Monoclinic Ru4Rh4CuNiAl10 from first principles

Ru4Rh4CuNiAl10 was built from Ru2Rh2CuAl5 (Cmmm; itself made from RuAl by substitution) by replacing 50% of the Cu by Ni in an ordered pattern.

Method
Structure relaxed by PBE in a DFT program. Relaxed separately: the machine-learned potential MACE-MPA-0 and r2SCAN.

Computing times, on virtual CPUs of a shared Intel Xeon (Granite Rapids) server
Method | k-points | One run
PBE | 7×7×3 | 2.3 min on 2 CPUs
r2SCAN | 7×7×3 | 1.8 min on 2 CPUs
MACE-MPA-0 | n/a | under 1 s on 1 CPU
One run is the wall time to compute the 20-atom cell from scratch, at fixed geometry with those k-points, plus any analysis of its bands, orbitals and charges, which differs between methods.

The density of states is a broadened average over interpolated bands, and can be 20% or more from the value at the Fermi level itself. The properties listed below are for a state with no moment on Ni.

Structure
data_Ru4Rh4CuNiAl10
_symmetry_space_group_name_H-M 'C2/m'
_symmetry_Int_Tables_number 12
_cell_length_a 8.376
_cell_length_b 6.065
_cell_length_c 10.706
_cell_angle_alpha 90
_cell_angle_beta 101.27
_cell_angle_gamma 90
loop_
_atom_site_label
_atom_site_fract_x
_atom_site_fract_y
_atom_site_fract_z
Al1 0.3488 0.2494 0.3951
Al2 0.0502 0.2452 0.2006
Al3 0.25 0.25 0
Ni1 0 0 0
Cu1 0 0.5 0
Ru1 0.2995 0 0.1928
Ru2 0.7969 0 0.193
Rh1 0.3999 0 0.5993
Rh2 0.1007 0 0.4024

Properties
Property | PBE | MACE-MPA-0 | r2SCAN
Formation energy (eV/atom) | −0.840 | −0.851 | −0.919
Volume per atom (Å³) | 13.33 | 13.35 | 13.02
Bulk modulus (GPa) | n/a | 194 | n/a
Density of states within 0.4 eV of E_F (states/eV per atom) | 0.24 | n/a | 0.21

It has no band gap in PBE.

Stability
At 0 K, MACE-MPA-0 finds no imaginary vibration in a supercell of 80 atoms.